Relaxed structures: Zr3GeO8

In Zr3GeO8, one Ge atom in 4 was replaced by Mg, Ti or Mo. All runs used one cell of 48 atoms, in which the atoms and the lattice relaxed.

Mg substituting for Ge in Zr3GeO8 (I-42m), 1 in 4, spin-polarized, relaxed in r2SCAN:
{"group": "I-4m2", "cell": {"a": 7.144, "c": 20.788}, "sites": [["Ge", "2b", 0, 0, 0.5], ["Ge", "2c", 0, 0.5, 0.25], ["Ge", "2d", 0, 0.5, 0.75], ["Mg", "2a", 0, 0, 0], ["O", "8i", 0, 0.1939, 0.1737], ["O", "8i", 0, 0.197, 0.6685], ["O", "8i", 0, 0.2162, 0.5425], ["O", "8i", 0, 0.2335, 0.0509], ["O", "8i", 0, 0.2849, 0.4191], ["O", "8i", 0, 0.2881, 0.7947], ["O", "8i", 0, 0.2899, 0.2954], ["O", "8i", 0, 0.2993, 0.9224], ["Zr", "4e", 0, 0, 0.2533], ["Zr", "4f", 0, 0.5, 0.0057], ["Zr", "16j", 0.2447, 0.2453, 0.1239]]}

Mg substituting for Ge in Zr3GeO8 (I-42m), 1 in 4, spin-polarized, relaxed in PBEsol:
{"group": "I-4m2", "cell": {"a": 7.121, "c": 20.65}, "sites": [["Ge", "2b", 0, 0, 0.5], ["Ge", "2c", 0, 0.5, 0.25], ["Ge", "2d", 0, 0.5, 0.75], ["Mg", "2a", 0, 0, 0], ["O", "8i", 0, 0.1954, 0.1742], ["O", "8i", 0, 0.1982, 0.6691], ["O", "8i", 0, 0.2179, 0.5434], ["O", "8i", 0, 0.2339, 0.0516], ["O", "8i", 0, 0.283, 0.4198], ["O", "8i", 0, 0.2866, 0.7954], ["O", "8i", 0, 0.2885, 0.2962], ["O", "8i", 0, 0.298, 0.923], ["Zr", "4e", 0, 0, 0.2533], ["Zr", "4f", 0, 0.5, 0.0056], ["Zr", "16j", 0.2448, 0.2456, 0.1238]]}

Mg substituting for Ge in Zr3GeO8 (I-42m), 1 in 4, spin-polarized, relaxed in r2SCAN+D3(BJ):
{"group": "I-4m2", "cell": {"a": 7.127, "c": 20.711}, "sites": [["Ge", "2b", 0, 0, 0.5], ["Ge", "2c", 0, 0.5, 0.25], ["Ge", "2d", 0, 0.5, 0.75], ["Mg", "2a", 0, 0, 0], ["O", "8i", 0, 0.1943, 0.174], ["O", "8i", 0, 0.1973, 0.6687], ["O", "8i", 0, 0.2162, 0.5427], ["O", "8i", 0, 0.2331, 0.0511], ["O", "8i", 0, 0.2843, 0.4194], ["O", "8i", 0, 0.2881, 0.7949], ["O", "8i", 0, 0.29, 0.2957], ["O", "8i", 0, 0.2991, 0.9227], ["Zr", "4e", 0, 0, 0.2534], ["Zr", "4f", 0, 0.5, 0.0056], ["Zr", "16j", 0.2446, 0.2453, 0.1239]]}

Ti substituting for Ge in Zr3GeO8 (I-42m), 1 in 4, relaxed in r2SCAN:
{"group": "I-4m2", "cell": {"a": 7.103, "c": 20.974}, "sites": [["Ge", "2b", 0, 0, 0.5], ["Ge", "2c", 0, 0.5, 0.25], ["Ge", "2d", 0, 0.5, 0.75], ["O", "8i", 0, 0.1955, 0.1704], ["O", "8i", 0, 0.1964, 0.6702], ["O", "8i", 0, 0.2143, 0.5441], ["O", "8i", 0, 0.2213, 0.0458], ["O", "8i", 0, 0.287, 0.2943], ["O", "8i", 0, 0.2875, 0.7947], ["O", "8i", 0, 0.2979, 0.9214], ["O", "8i", 0, 0.2996, 0.4196], ["Ti", "2a", 0, 0, 0], ["Zr", "4e", 0, 0, 0.2501], ["Zr", "4f", 0, 0.5, 0.0014], ["Zr", "16j", 0.2498, 0.2499, 0.1251]]}

Ti substituting for Ge in Zr3GeO8 (I-42m), 1 in 4, relaxed in PBEsol:
{"group": "I-4m2", "cell": {"a": 7.079, "c": 20.841}, "sites": [["Ge", "2b", 0, 0, 0.5], ["Ge", "2c", 0, 0.5, 0.25], ["Ge", "2d", 0, 0.5, 0.75], ["O", "8i", 0, 0.1966, 0.1708], ["O", "8i", 0, 0.1976, 0.6706], ["O", "8i", 0, 0.2158, 0.5448], ["O", "8i", 0, 0.2215, 0.0463], ["O", "8i", 0, 0.2856, 0.2951], ["O", "8i", 0, 0.286, 0.7954], ["O", "8i", 0, 0.2971, 0.922], ["O", "8i", 0, 0.2983, 0.4202], ["Ti", "2a", 0, 0, 0], ["Zr", "4e", 0, 0, 0.2501], ["Zr", "4f", 0, 0.5, 0.0014], ["Zr", "16j", 0.2498, 0.2498, 0.125]]}

Ti substituting for Ge in Zr3GeO8 (I-42m), 1 in 4, relaxed in r2SCAN+D3(BJ):
{"group": "I-4m2", "cell": {"a": 7.087, "c": 20.896}, "sites": [["Ge", "2b", 0, 0, 0.5], ["Ge", "2c", 0, 0.5, 0.25], ["Ge", "2d", 0, 0.5, 0.75], ["O", "8i", 0, 0.1958, 0.1706], ["O", "8i", 0, 0.1967, 0.6704], ["O", "8i", 0, 0.2143, 0.5443], ["O", "8i", 0, 0.2212, 0.0461], ["O", "8i", 0, 0.287, 0.2945], ["O", "8i", 0, 0.2875, 0.7949], ["O", "8i", 0, 0.2975, 0.9217], ["O", "8i", 0, 0.2992, 0.4198], ["Ti", "2a", 0, 0, 0], ["Zr", "4e", 0, 0, 0.2501], ["Zr", "4f", 0, 0.5, 0.0014], ["Zr", "16j", 0.2498, 0.2499, 0.1251]]}

Ti substituting for Ge in Zr3GeO8 (I-42m), 1 in 4, relaxed in HSE06:
{"group": "I-4m2", "cell": {"a": 7.081, "c": 20.896}, "sites": [["Ge", "2b", 0, 0, 0.5], ["Ge", "2c", 0, 0.5, 0.25], ["Ge", "2d", 0, 0.5, 0.75], ["O", "8i", 0, 0.1958, 0.1704], ["O", "8i", 0, 0.1966, 0.6702], ["O", "8i", 0, 0.2145, 0.5442], ["O", "8i", 0, 0.2209, 0.0457], ["O", "8i", 0, 0.2867, 0.2944], ["O", "8i", 0, 0.2872, 0.7947], ["O", "8i", 0, 0.298, 0.9214], ["O", "8i", 0, 0.2996, 0.4197], ["Ti", "2a", 0, 0, 0], ["Zr", "4e", 0, 0, 0.2501], ["Zr", "4f", 0, 0.5, 0.0014], ["Zr", "16j", 0.2498, 0.25, 0.1251]]}

Ti substituting for Ge in Zr3GeO8 (I-42m), 1 in 4, relaxed in HISS:
{"group": "I-4m2", "cell": {"a": 7.064, "c": 20.798}, "sites": [["Ge", "2b", 0, 0, 0.5], ["Ge", "2c", 0, 0.5, 0.25], ["Ge", "2d", 0, 0.5, 0.75], ["O", "8i", 0, 0.1955, 0.1707], ["O", "8i", 0, 0.1963, 0.6704], ["O", "8i", 0, 0.2132, 0.5443], ["O", "8i", 0, 0.2203, 0.046], ["O", "8i", 0, 0.2881, 0.2945], ["O", "8i", 0, 0.2886, 0.7948], ["O", "8i", 0, 0.2979, 0.9217], ["O", "8i", 0, 0.2999, 0.4199], ["Ti", "2a", 0, 0, 0], ["Zr", "4e", 0, 0, 0.2501], ["Zr", "4f", 0, 0.5, 0.0013], ["Zr", "16j", 0.2497, 0.2501, 0.1251]]}

Mo substituting for Ge in Zr3GeO8 (I-42m), 1 in 4, spin-polarized, relaxed in r2SCAN:
{"group": "I-4m2", "cell": {"a": 7.117, "c": 20.95}, "sites": [["Ge", "2b", 0, 0, 0.5], ["Ge", "2c", 0, 0.5, 0.25], ["Ge", "2d", 0, 0.5, 0.75], ["Mo", "2a", 0, 0, 0], ["O", "8i", 0, 0.1951, 0.1714], ["O", "8i", 0, 0.1967, 0.6702], ["O", "8i", 0, 0.2156, 0.5438], ["O", "8i", 0, 0.2301, 0.0488], ["O", "8i", 0, 0.2875, 0.2945], ["O", "8i", 0, 0.2886, 0.7952], ["O", "8i", 0, 0.2886, 0.9237], ["O", "8i", 0, 0.2961, 0.4189], ["Zr", "4e", 0, 0, 0.2506], ["Zr", "4f", 0, 0.5, 0.0025], ["Zr", "16j", 0.2487, 0.25, 0.1254]]}

Mo substituting for Ge in Zr3GeO8 (I-42m), 1 in 4, spin-polarized, relaxed in PBEsol:
{"group": "I-4m2", "cell": {"a": 7.092, "c": 20.81}, "sites": [["Ge", "2b", 0, 0, 0.5], ["Ge", "2c", 0, 0.5, 0.25], ["Ge", "2d", 0, 0.5, 0.75], ["Mo", "2a", 0, 0, 0], ["O", "8i", 0, 0.1963, 0.1718], ["O", "8i", 0, 0.1979, 0.6707], ["O", "8i", 0, 0.217, 0.5446], ["O", "8i", 0, 0.2299, 0.0492], ["O", "8i", 0, 0.2861, 0.2953], ["O", "8i", 0, 0.2871, 0.9244], ["O", "8i", 0, 0.2872, 0.796], ["O", "8i", 0, 0.295, 0.4197], ["Zr", "4e", 0, 0, 0.2506], ["Zr", "4f", 0, 0.5, 0.0025], ["Zr", "16j", 0.2487, 0.2498, 0.1253]]}

Mo substituting for Ge in Zr3GeO8 (I-42m), 1 in 4, spin-polarized, relaxed in r2SCAN+D3(BJ):
{"group": "I-4m2", "cell": {"a": 7.1, "c": 20.872}, "sites": [["Ge", "2b", 0, 0, 0.5], ["Ge", "2c", 0, 0.5, 0.25], ["Ge", "2d", 0, 0.5, 0.75], ["Mo", "2a", 0, 0, 0], ["O", "8i", 0, 0.1954, 0.1716], ["O", "8i", 0, 0.1971, 0.6704], ["O", "8i", 0, 0.2156, 0.544], ["O", "8i", 0, 0.2301, 0.049], ["O", "8i", 0, 0.2876, 0.2947], ["O", "8i", 0, 0.2881, 0.924], ["O", "8i", 0, 0.2887, 0.7955], ["O", "8i", 0, 0.2955, 0.4192], ["Zr", "4e", 0, 0, 0.2506], ["Zr", "4f", 0, 0.5, 0.0025], ["Zr", "16j", 0.2487, 0.2499, 0.1254]]}

Mo substituting for Ge in Zr3GeO8 (I-42m), 1 in 4, spin-polarized, relaxed in HSE06:
{"group": "I-4m2", "cell": {"a": 7.094, "c": 20.865}, "sites": [["Ge", "2b", 0, 0, 0.5], ["Ge", "2c", 0, 0.5, 0.25], ["Ge", "2d", 0, 0.5, 0.75], ["Mo", "2a", 0, 0, 0], ["O", "8i", 0, 0.1954, 0.1715], ["O", "8i", 0, 0.1971, 0.6702], ["O", "8i", 0, 0.2159, 0.5439], ["O", "8i", 0, 0.2299, 0.0489], ["O", "8i", 0, 0.2873, 0.2946], ["O", "8i", 0, 0.2882, 0.9239], ["O", "8i", 0, 0.2884, 0.7954], ["O", "8i", 0, 0.296, 0.419], ["Zr", "4e", 0, 0, 0.2507], ["Zr", "4f", 0, 0.5, 0.0026], ["Zr", "16j", 0.2485, 0.25, 0.1253]]}

Mo substituting for Ge in Zr3GeO8 (I-42m), 1 in 4, spin-polarized, relaxed in HISS:
{"group": "I-4m2", "cell": {"a": 7.077, "c": 20.766}, "sites": [["Ge", "2b", 0, 0, 0.5], ["Ge", "2c", 0, 0.5, 0.25], ["Ge", "2d", 0, 0.5, 0.75], ["Mo", "2a", 0, 0, 0], ["O", "8i", 0, 0.1951, 0.1719], ["O", "8i", 0, 0.1968, 0.6704], ["O", "8i", 0, 0.2147, 0.5439], ["O", "8i", 0, 0.2297, 0.0493], ["O", "8i", 0, 0.2875, 0.9244], ["O", "8i", 0, 0.2888, 0.2948], ["O", "8i", 0, 0.2898, 0.7955], ["O", "8i", 0, 0.2958, 0.4193], ["Zr", "4e", 0, 0, 0.2507], ["Zr", "4f", 0, 0.5, 0.0027], ["Zr", "16j", 0.2484, 0.2501, 0.1253]]}
